Relaxed structures: Sr2Au3Ga

In Sr2Au3Ga, a fraction x of the Ga atoms was replaced by Si. Every composition used one cell of 12 atoms with 2 of these sites, and the atoms and the lattice relaxed.

Sr2Au3Ga (Pmm2), relaxed in SCAN+rVV10 (VASP):
{"group": "Pmm2", "cell": {"a": 4.029, "b": 4.561, "c": 7.969}, "sites": [["Au", "1c", 0.5, 0, 0.3335], ["Au", "1c", 0.5, 0, 0.6789], ["Au", "1d", 0.5, 0.5, 0.1369], ["Ga", "1d", 0.5, 0.5, 0.8184], ["Sr", "1a", 0, 0, 0.0054], ["Sr", "1b", 0, 0.5, 0.4818]]}

Sr2Au3Ga (Pmm2), relaxed in HSE12s+SOC (our DFT code):
{"group": "Pmm2", "cell": {"a": 4.079, "b": 4.653, "c": 8.083}, "sites": [["Au", "1c", 0.5, 0, 0.3327], ["Au", "1c", 0.5, 0, 0.6797], ["Au", "1d", 0.5, 0.5, 0.1372], ["Ga", "1d", 0.5, 0.5, 0.8177], ["Sr", "1a", 0, 0, 0.0059], ["Sr", "1b", 0, 0.5, 0.4816]]}

Sr4Au6GaSi (Fmm2), relaxed in PBEsol (our DFT code):
{"group": "Fmm2", "cell": {"a": 7.964, "b": 9.154, "c": 15.854}, "sites": [["Au", "4a", 0, 0, 0.4357], ["Au", "4a", 0, 0, 0.9305], ["Au", "8c", 0, 0.2417, 0.6578], ["Au", "8c", 0, 0.2457, 0.3331], ["Ga", "4a", 0, 0, 0.0942], ["Si", "4a", 0, 0, 0.5909], ["Sr", "8b", 0.25, 0.25, 0.4976], ["Sr", "8d", 0.25, 0, 0.2584]]}

Sr4Au6GaSi (Fmm2), relaxed in SCAN+rVV10 (VASP):
{"group": "Fmm2", "cell": {"a": 8.12, "b": 9.074, "c": 15.762}, "sites": [["Au", "4a", 0, 0, 0.4372], ["Au", "4a", 0, 0, 0.9308], ["Au", "8c", 0, 0.2422, 0.6572], ["Au", "8c", 0, 0.2452, 0.333], ["Ga", "4a", 0, 0, 0.0935], ["Si", "4a", 0, 0, 0.5914], ["Sr", "8b", 0.25, 0.25, 0.4973], ["Sr", "8d", 0.2496, 0, 0.2586]]}

Sr4Au6GaSi (Fmm2), relaxed in HSE12s+SOC (our DFT code):
{"group": "Fmm2", "cell": {"a": 8.145, "b": 9.261, "c": 15.99}, "sites": [["Au", "4a", 0, 0, 0.4368], ["Au", "4a", 0, 0, 0.9309], ["Au", "8c", 0, 0.2412, 0.6563], ["Au", "8c", 0, 0.245, 0.3333], ["Ga", "4a", 0, 0, 0.0952], ["Si", "4a", 0, 0, 0.5911], ["Sr", "8b", 0.25, 0.25, 0.4979], ["Sr", "8d", 0.2497, 0, 0.7582]]}

Sr4Au6GaSi (Fmm2), relaxed in HSE06 (our DFT code):
{"group": "Fmm2", "cell": {"a": 8.087, "b": 9.31, "c": 16.074}, "sites": [["Au", "4a", 0, 0, 0.4366], ["Au", "4a", 0, 0, 0.931], ["Au", "8c", 0, 0.2416, 0.656], ["Au", "8c", 0, 0.2449, 0.3332], ["Ga", "4a", 0, 0, 0.0956], ["Si", "4a", 0, 0, 0.5914], ["Sr", "8b", 0.25, 0.25, 0.4979], ["Sr", "8d", 0.2497, 0, 0.7582]]}

Sr2Au3Si (Pmm2), relaxed in HSE12s+SOC (our DFT code):
{"group": "Pmm2", "cell": {"a": 4.195, "b": 4.539, "c": 7.887}, "sites": [["Au", "1c", 0.5, 0, 0.3333], ["Au", "1c", 0.5, 0, 0.6933], ["Au", "1d", 0.5, 0.5, 0.1259], ["Si", "1d", 0.5, 0.5, 0.8117], ["Sr", "1a", 0, 0, 0.0014], ["Sr", "1b", 0, 0.5, 0.4892]]}

Sr2Au3Si (Pmm2), relaxed in HSE06 (our DFT code):
{"group": "Pmm2", "cell": {"a": 4.115, "b": 4.575, "c": 7.963}, "sites": [["Au", "1c", 0.5, 0, 0.334], ["Au", "1c", 0.5, 0, 0.6927], ["Au", "1d", 0.5, 0.5, 0.1266], ["Si", "1d", 0.5, 0.5, 0.812], ["Sr", "1a", 0, 0, 0.0025], ["Sr", "1b", 0, 0.5, 0.487]]}
